Relaxed structures: NaH2S2O4

In NaH2S2O4, one S atom in 8 (2-fold site) was replaced by As or Se. All runs used one cell of 36 atoms, in which the atoms and the lattice relaxed.

NaH2S2O4 (C2), relaxed in HSE06:
{"group": "C2", "cell": {"a": 15.183, "b": 6.421, "c": 5.397, "beta": 103.03}, "sites": [["H", "4c", 0.0992, 0.651, 0.7658], ["H", "4c", 0.1031, 0.6548, 0.0573], ["Na", "4c", 0.2313, 0.9941, 0.9863], ["O", "4c", 0.0969, 0.5225, 0.4044], ["O", "4c", 0.1314, 0.708, 0.9266], ["O", "4c", 0.1807, 0.2606, 0.2284], ["O", "4c", 0.1862, 0.267, 0.6826], ["S", "4c", 0.0264, 0.0968, 0.3452], ["S", "4c", 0.1345, 0.3138, 0.4283]]}

NaH2S2O4 (C2), relaxed in PBEsol:
{"group": "C2", "cell": {"a": 14.956, "b": 6.367, "c": 5.335, "beta": 104.97}, "sites": [["H", "4c", 0.0958, 0.6444, 0.7445], ["H", "4c", 0.0998, 0.6495, 0.0444], ["Na", "4c", 0.2288, 0.9951, 0.9799], ["O", "4c", 0.0913, 0.5286, 0.3869], ["O", "4c", 0.1284, 0.7061, 0.9122], ["O", "4c", 0.1769, 0.264, 0.2087], ["O", "4c", 0.1892, 0.274, 0.677], ["S", "4c", 0.0226, 0.0898, 0.3379], ["S", "4c", 0.1322, 0.3171, 0.4149]]}

NaH2S2O4 (C2), relaxed in r2SCAN:
{"group": "C2", "cell": {"a": 14.498, "b": 6.335, "c": 5.422, "beta": 105.75}, "sites": [["H", "4c", 0.0857, 0.644, 0.7588], ["H", "4c", 0.0975, 0.6537, 0.0525], ["Na", "4c", 0.2277, 0.9982, 0.9782], ["O", "4c", 0.089, 0.5249, 0.3834], ["O", "4c", 0.1244, 0.7036, 0.9176], ["O", "4c", 0.1814, 0.2654, 0.2185], ["O", "4c", 0.1933, 0.2785, 0.6767], ["S", "4c", 0.0235, 0.0829, 0.3415], ["S", "4c", 0.1344, 0.3174, 0.4169]]}

As substituting for S (2-fold site) in NaH2S2O4 (C2), 1 in 8, spin-polarized, relaxed in HSE06:
36
Lattice="7.8008 -3.1903 0.2446 -1.3324 6.3865 5.2289 -1.3417 -6.3914 5.2325" pbc="T T T"
S 7.203 -2.563 1.015
H 1.395 -2.229 1.326
O 4.697 -1.541 1.585
O 1.574 -1.855 2.204
Na 3.022 -0.042 2.641
Na 3.48 -3.262 2.775
H 0.924 -2.222 2.815
O 4.923 -5.063 3.189
O 1.817 -4.693 3.91
O 1.951 1.629 3.935
H 5.185 -5.454 4.034
H 5.171 1.001 4.055
As -0.855 0.624 4.274
O 3.831 -1.563 4.417
O 0.321 -3.009 4.822
O 0.452 3.331 4.81
S 0.848 -4.354 4.941
S 0.923 1.944 4.927
S 4.308 -7.583 5.775
S 4.175 -1.194 5.778
O 4.833 -6.236 5.898
O 4.654 0.172 5.891
O 1.282 -4.686 6.285
O 1.338 1.624 6.289
S 5.773 -2.436 6.386
H -0.142 -2.242 6.79
O 3.151 -1.524 6.751
O 0.156 -1.865 7.627
H 4.167 0.964 7.729
H 4.274 -5.354 7.788
Na 1.598 -0.045 7.93
Na 2.142 -3.24 8.058
H -0.398 -2.23 8.334
O 3.605 -5.047 8.412
O 2.521 -1.509 9.662
S -2.026 0.659 9.655

As substituting for S (2-fold site) in NaH2S2O4 (C2), 1 in 8, spin-polarized, relaxed in PBEsol:
36
Lattice="7.6574 -3.1196 0.075 -1.4 6.3039 5.1232 -1.4762 -6.3501 5.1606" pbc="T T T"
S 7.126 -2.555 0.887
O 4.624 -1.511 1.587
O 1.488 -1.81 1.921
H 5.339 -5.395 2.481
H 0.773 -2.192 2.464
Na 2.909 -0.029 2.483
Na 3.338 -3.205 2.67
O 4.842 1.326 3.127
O 4.747 -5.003 3.162
O 1.58 -4.551 3.646
O 1.808 1.62 3.677
H 4.966 -5.414 4.031
H 5.03 0.952 4.017
As -1.008 0.54 4.117
O 3.594 -1.483 4.28
O 0.272 3.312 4.554
O 0.069 -2.937 4.716
S 0.778 1.913 4.691
S 0.662 -4.278 4.76
S 4.078 -7.495 5.671
S 4 -1.164 5.652
O 4.62 -6.135 5.81
O 4.522 0.203 5.795
O 1.205 -4.634 6.073
S 5.609 -2.48 6.142
O 1.236 1.635 6.065
H -0.004 4.096 6.136
H -0.289 -2.271 6.501
O 2.995 -1.501 6.662
O -0.044 -1.872 7.368
H 4.045 -5.362 7.666
Na 1.337 -0.038 7.705
Na 1.94 -3.221 7.874
H -0.628 -2.262 8.061
O 2.17 -1.469 9.449
S -2.271 0.586 9.434

As substituting for S (2-fold site) in NaH2S2O4 (C2), 1 in 8, spin-polarized, relaxed in r2SCAN:
36
Lattice="7.3681 -3.0973 -0.0234 -1.393 6.3102 5.2205 -1.4961 -6.3263 5.2139" pbc="T T T"
S 6.825 -2.584 0.773
O 4.362 -1.465 1.494
O 1.307 -1.813 2.059
Na 2.742 0.035 2.498
Na 3.211 -3.161 2.686
H 0.646 -2.171 2.669
O 4.722 1.342 3.043
O 4.598 -5.026 3.06
O 1.576 -4.578 3.737
O 1.739 1.724 3.766
H 4.883 -5.422 3.897
H 5.037 0.987 3.887
O 3.38 -1.397 4.278
As -0.917 0.414 4.254
O -0.002 -2.942 4.621
O 0.112 3.333 4.618
S 0.603 -4.259 4.778
S 0.702 1.988 4.775
S 3.801 -7.449 5.639
S 3.796 -1.141 5.652
O 4.402 -6.128 5.794
O 4.408 0.168 5.839
O 1.074 -4.53 6.13
S 5.275 -2.613 6.109
O 1.176 1.747 6.142
H -0.282 4.121 6.404
H -0.556 -2.254 6.627
O 2.766 -1.445 6.639
O -0.22 -1.849 7.439
H 3.851 -5.277 7.576
H 3.789 0.939 7.585
Na 1.191 0.013 7.731
Na 1.79 -3.145 7.931
H -0.771 -2.181 8.17
O 1.893 -1.385 9.52
S -2.292 0.57 9.574
